Relaxed structures: TiPtSi2

Films of TiPtSi2 with (100) faces were cut to different thicknesses. Each has the bulk's composition, and bare surfaces. Indices refer to the conventional cell of the ordered crystal (Pmn21). The in-plane lattice was held at the bulk's, and all atoms relaxed.

TiPtSi2 (Pmn21), relaxed in PBEsol (GPAW):
{"group": "Pmn2_1", "cell": {"a": 4.026, "b": 5.577, "c": 5.071}, "sites": [["Pt", "2a", 0, 0.6046, 0.1346], ["Si", "2a", 0, 0.2123, 0.8591], ["Si", "2a", 0, 0.6701, 0.6424], ["Ti", "2a", 0, 0.0898, 0.3639]]}

The (100) surface of TiPtSi2 (Pmn21), 4.0 Å film, relaxed in PBEsol (GPAW):
8
Lattice="5.5765 0 0 0 5.0717 0 0 0 15.0106" pbc="T T F"
Si 2.117 0.579 6.371
Si 4.253 1.909 6.434
Pt 2.225 3.222 6.426
Ti 5.021 4.432 6.884
Ti 0.556 1.897 8.127
Pt 3.352 0.686 8.585
Si 3.46 3.115 8.64
Si 1.324 4.445 8.576

The (100) surface of TiPtSi2 (Pmn21), 6.0 Å film, relaxed in PBEsol (GPAW):
12
Lattice="5.5765 0 0 0 5.0717 0 0 0 17.0213" pbc="T T F"
Si 1.848 0.687 6.394
Si 4.31 1.835 6.366
Pt 2.189 3.205 6.575
Ti 5.091 4.38 6.808
Pt 3.41 0.716 8.511
Ti 0.51 1.889 8.511
Si 3.689 3.121 8.511
Si 1.331 4.491 8.511
Ti 5.091 4.38 10.213
Pt 2.189 3.205 10.447
Si 1.848 0.687 10.628
Si 4.31 1.835 10.655

The (100) surface of TiPtSi2 (Pmn21), 8.0 Å film, relaxed in PBEsol (GPAW):
16
Lattice="5.5765 0 0 0 5.0717 0 0 0 19.0319" pbc="T T F"
Si 1.933 0.678 6.424
Si 4.291 1.838 6.392
Pt 2.227 3.24 6.52
Ti 5.063 4.41 6.76
Ti 0.495 1.826 8.475
Si 3.723 3.199 8.499
Si 1.248 4.392 8.501
Pt 3.398 0.703 8.573
Si 1.853 0.663 10.533
Si 4.329 1.856 10.531
Pt 2.178 3.239 10.459
Ti 5.081 4.362 10.557
Ti 0.513 1.874 12.271
Pt 3.35 0.704 12.512
Si 3.644 3.213 12.608
Si 1.286 4.374 12.64
